Computed properties of Mn2CuAu3 (Cmmm)

This crystal was modelled from Mn2PdAu3 (Cmmm) by replacing Pd by Cu.

Structure relaxed by PBEsol in the program VASP. Relaxed separately: the machine-learned potential PET-OMat-S.

Computing times, on virtual CPUs of a shared Intel Xeon server
Method | k-points | One run
PBEsol (VASP) | 8×8×4 | not given
PET-OMat-S | n/a | under 1 s on 1 CPU
PBEsol+DMFT (w2dynamics) | 10×10×10 | 8.3 min on 8 CPUs
One run is the wall time to compute the 12-atom cell from scratch, at fixed geometry with those k-points, plus any analysis of its bands, orbitals and charges, which differs between methods. DMFT's k-points and times are for primitive cells, which can have fewer atoms, and one run covers its bands and all the iterations of its loop.

The formation energy's elemental references include antiferromagnetic fcc Mn. The density of states is a broadened average over interpolated bands, and can be 20% or more from the value at the Fermi level itself. Bulk Mn2CuAu3 was computed with one antiparallel order, which can lower its symmetry. At its relaxed geometry under PBEsol, the parallel order ends about 115 meV per magnetic atom higher, and no other order was tried.

{"space_group": "Cmmm (No. 65)", "abc_angstrom": [4.041, 12.151, 3.687], "angles": [90, 90, 90], "sites": [["Mn", "4i", 0, 0.3312, 0], ["Cu", "2a", 0, 0, 0], ["Au", "2c", 0, 0.5, 0.5], ["Au", "4j", 0, 0.1643, 0.5]]}

Property | Method and value
Formation energy (eV/atom) | PBEsol gives 0.015, PET-OMat-S gives −0.055
Volume per atom (Å³) | PBEsol gives 15.09, PET-OMat-S gives 15.96
Bulk modulus (GPa) | PET-OMat-S gives 121
Density of states within 0.4 eV of E_F (states/eV per atom) | PBEsol gives 0.61

It has no band gap in PBEsol, and the states at the Fermi level are mainly Mn d and Au d. Dynamical mean-field theory (PBEsol+DMFT in w2dynamics; U = 6 eV and J = 0.76 eV on Mn d) describes the paramagnet at 600 K. Such results depend on U and J. The paramagnet is a metal whose carriers scatter strongly off the large moments of Mn, so no mass enhancement is given. It has unscreened d moments of up to 3.8 μB.

At 0 K, PET-OMat-S finds a vibration that is very soft or unstable.